Relaxed structures: InGaAl2N4

One point defect at a time was put into InGaAl2N4: Ga vacancy; N-on-Ga antisite; Al-on-Ga antisite. The perfect cell has 32 atoms. Its lattice was held, and the atoms relaxed.

InGaAl2N4 (Cm), relaxed in PBEsol (VASP):
{"group": "Cm", "cell": {"a": 11.9, "b": 3.223, "c": 5.604, "beta": 117.8}, "sites": [["Al", "2a", 0.005, 0.5, 0.173], ["Al", "2a", 0.4969, 0.5, 0.6629], ["Ga", "2a", 0.2499, 0, 0.586], ["In", "2a", 0.2523, 0.5, 0.0826], ["N", "2a", 0.1744, 0, 0.8212], ["N", "2a", 0.1855, 0.5, 0.3703], ["N", "2a", 0.4416, 0, 0.7784], ["N", "2a", 0.4544, 0.5, 0.2855]]}

A neutral N-on-Ga antisite in InGaAl2N4 (Cm), 32-atom cell, relaxed in PBEsol (VASP):
32
Lattice="0 -6.446 0 2.6501 -3.223 -4.9379 9.25 3.223 5.0263" pbc="T T T"
N 2.494 -8.058 -3.997
N 2.739 -4.835 -3.846
N 4.888 -8.058 -3.103
Ga 4.506 -4.835 -2.899
N 4.791 -6.328 -1.744
N 4.791 -3.341 -1.744
N 1.291 -6.442 -1.41
N 1.291 -3.227 -1.41
N 7.322 -4.835 -1.333
N 7.246 -1.612 -1.331
Al 6.375 -6.413 -0.785
Al 6.375 -3.256 -0.785
In 3.184 -6.524 -0.514
In 3.184 -3.145 -0.514
In 9.196 -4.835 -0.295
In 9.113 -1.612 -0.316
N 3.402 -1.612 0.89
N 9.299 -3.202 0.976
N 9.299 -0.021 0.976
N 3.251 -4.835 1.181
N 6.02 -3.235 1.163
N 6.02 0.012 1.163
Al 11.025 -3.244 1.717
Al 5.089 -1.612 1.74
Al 11.025 0.021 1.717
Al 5.202 -4.835 1.816
Ga 7.81 -3.219 2.122
Ga 7.81 -0.004 2.122
N 8.002 -1.612 3.142
N 8.003 1.612 3.187
Al 9.608 -1.612 4.17
Al 9.631 1.612 4.182

A neutral Al-on-Ga antisite in InGaAl2N4 (Cm), 32-atom cell, relaxed in PBEsol (VASP):
32
Lattice="0 -6.446 0 2.6501 -3.223 -4.9379 9.25 3.223 5.0263" pbc="T T T"
N 2.806 -8.058 -3.813
N 2.758 -4.835 -3.838
Al 1.804 -6.451 -3.27
Al 1.804 -3.218 -3.27
Al 4.537 -8.058 -2.869
Ga 4.529 -4.835 -2.87
N 4.715 -6.478 -1.824
N 4.715 -3.191 -1.824
N 1.3 -6.446 -1.404
N 7.239 -4.835 -1.365
N 1.3 -3.223 -1.404
N 7.25 -1.612 -1.362
Al 6.339 -6.449 -0.818
Al 6.339 -3.22 -0.818
In 3.17 -6.443 -0.385
In 3.17 -3.226 -0.385
In 9.109 -4.835 -0.346
In 9.119 -1.612 -0.338
N 3.368 -4.835 0.934
N 3.399 -1.612 0.911
N 9.357 -3.227 0.957
N 9.357 0.004 0.957
N 6.052 -3.224 1.139
N 6.052 0.001 1.139
Al 5.082 -4.835 1.705
Al 5.091 -1.612 1.707
Ga 7.831 -3.224 2.11
Ga 7.831 0.001 2.11
N 8.025 -1.612 3.185
N 8.024 1.612 3.182
Al 9.654 -1.612 4.181
Al 9.651 1.612 4.173
